Relaxed structures: ScInN2

In ScInN2, every In atom was replaced by Al or Ga. Each began in the structure of ScInN2, and the atoms and the lattice relaxed within its symmetry.

ScAlN2 (P-3m1), relaxed in PBEsol (VASP):
{"group": "P-3m1", "cell": {"a": 3.021, "c": 14.809}, "sites": [["Al", "1b", 0, 0, 0.5], ["Al", "2d", "1/3", "2/3", 0.6566], ["N", "2c", 0, 0, 0.2676], ["N", "2d", "1/3", "2/3", 0.4219], ["N", "2d", "1/3", "2/3", 0.9109], ["Sc", "1a", 0, 0, 0], ["Sc", "2d", "1/3", "2/3", 0.1783]]}

ScGaN2 (P-3m1), relaxed in PBEsol (VASP):
{"group": "P-3m1", "cell": {"a": 3.089, "c": 14.986}, "sites": [["Ga", "1b", 0, 0, 0.5], ["Ga", "2d", "1/3", "2/3", 0.6614], ["N", "2c", 0, 0, 0.26], ["N", "2d", "1/3", "2/3", 0.4193], ["N", "2d", "1/3", "2/3", 0.9129], ["Sc", "1a", 0, 0, 0], ["Sc", "2d", "1/3", "2/3", 0.1745]]}

ScGaN2 (P-3m1), held on the lattice of ScInN2, relaxed in PBEsol (VASP):
{"group": "P-3m1", "cell": {"a": 3.232, "c": 15.747}, "sites": [["Ga", "1b", 0, 0, 0.5], ["Ga", "2d", "1/3", "2/3", 0.6629], ["N", "2c", 0, 0, 0.2575], ["N", "2d", "1/3", "2/3", 0.4183], ["N", "2d", "1/3", "2/3", 0.9136], ["Sc", "1a", 0, 0, 0], ["Sc", "2d", "1/3", "2/3", 0.1729]]}
